Relaxed structures: Mg2Y2Cu

Films of Mg2Y2Cu were cut with (010), (100) or (110) faces. Each has the bulk's composition, and bare surfaces. Indices refer to the conventional cell of the ordered crystal (Ibam). The in-plane lattice was held at the bulk's, and all atoms relaxed.

The (010) surface of Mg2Y2Cu (Ibam), 13.5 Å film, relaxed in r2SCAN:
20
Lattice="5.5147 0 0 0 6.4287 0 0 0 24.4489" pbc="T T F"
Y 2.757 2.066 6.616
Y 0 4.363 6.616
Mg 0 1.096 7.771
Mg 2.757 5.332 7.771
Cu 1.379 3.214 8.814
Cu 4.136 3.214 8.814
Mg 2.757 1.058 9.86
Mg 0 5.371 9.86
Y 0 2.097 11.203
Y 2.757 4.331 11.203
Y 2.757 1.117 13.246
Y 0 5.312 13.246
Mg 0 2.157 14.589
Mg 2.757 4.272 14.589
Cu 1.379 0 15.635
Cu 4.136 0 15.635
Mg 2.757 2.118 16.678
Mg 0 4.311 16.678
Y 0 1.149 17.833
Y 2.757 5.28 17.833

The (010) surface of Mg2Y2Cu (Ibam), 13.5 Å film, relaxed in PBEsol:
20
Lattice="5.4344 0 0 0 6.3615 0 0 0 24.4489" pbc="T T F"
Y 2.717 2.063 6.667
Y 0 4.299 6.667
Mg 0 1.068 7.8
Mg 2.717 5.294 7.8
Cu 1.359 3.181 8.851
Cu 4.076 3.181 8.851
Mg 2.717 1.035 9.899
Mg 0 5.327 9.899
Y 0 2.103 11.231
Y 2.717 4.258 11.231
Y 2.717 1.078 13.218
Y 0 5.284 13.218
Mg 0 2.146 14.55
Mg 2.717 4.216 14.55
Cu 1.359 0 15.597
Cu 4.076 0 15.597
Mg 2.717 2.113 16.649
Mg 0 4.248 16.649
Y 0 1.118 17.782
Y 2.717 5.243 17.782

The (110) surface of Mg2Y2Cu (Ibam), 11.5 Å film, relaxed in r2SCAN:
20
Lattice="8.027 -0.0104 0 -1.8876 5.1815 0 0 0 23.5339" pbc="T T F"
Mg 2.309 0.841 6.583
Y 3.128 4.074 7.002
Mg -0.152 2.879 7.229
Y 0.069 0.025 8.898
Cu 2.066 2.228 8.853
Cu 1.128 4.805 8.853
Y 5.018 1.828 8.974
Mg 3.358 4.158 10.353
Y 0.056 2.955 10.898
Mg 2.541 0.926 11.228
Mg 5.187 1.89 12.305
Y 5.785 5.042 12.636
Mg 2.483 3.839 13.181
Y 2.711 0.988 14.56
Y -0.367 2.801 14.636
Cu 5.662 0.587 14.681
Cu 4.713 3.193 14.681
Mg 5.993 5.118 16.305
Y 2.713 3.923 16.532
Mg 5.42 1.975 16.951

The (110) surface of Mg2Y2Cu (Ibam), 11.5 Å film, relaxed in PBEsol:
20
Lattice="7.9384 0 0 -1.8601 5.1062 0 0 0 23.5339" pbc="T T F"
Mg 2.339 0.852 6.632
Y 3.186 4.053 7.069
Mg -0.162 2.833 7.262
Cu 2.055 2.224 8.886
Cu 1.144 4.725 8.886
Y 0.09 0.033 8.95
Y 4.973 1.812 8.973
Mg 3.365 4.118 10.384
Y 0.031 2.903 10.883
Mg 2.512 0.915 11.243
Mg 5.135 1.871 12.291
Y 5.756 4.989 12.651
Mg 2.421 3.774 13.15
Cu 5.592 0.561 14.648
Y 2.674 0.974 14.56
Y -0.381 2.753 14.584
Cu 4.642 3.167 14.648
Mg 5.949 5.059 16.272
Y 2.6 3.839 16.465
Mg 5.308 1.934 16.902
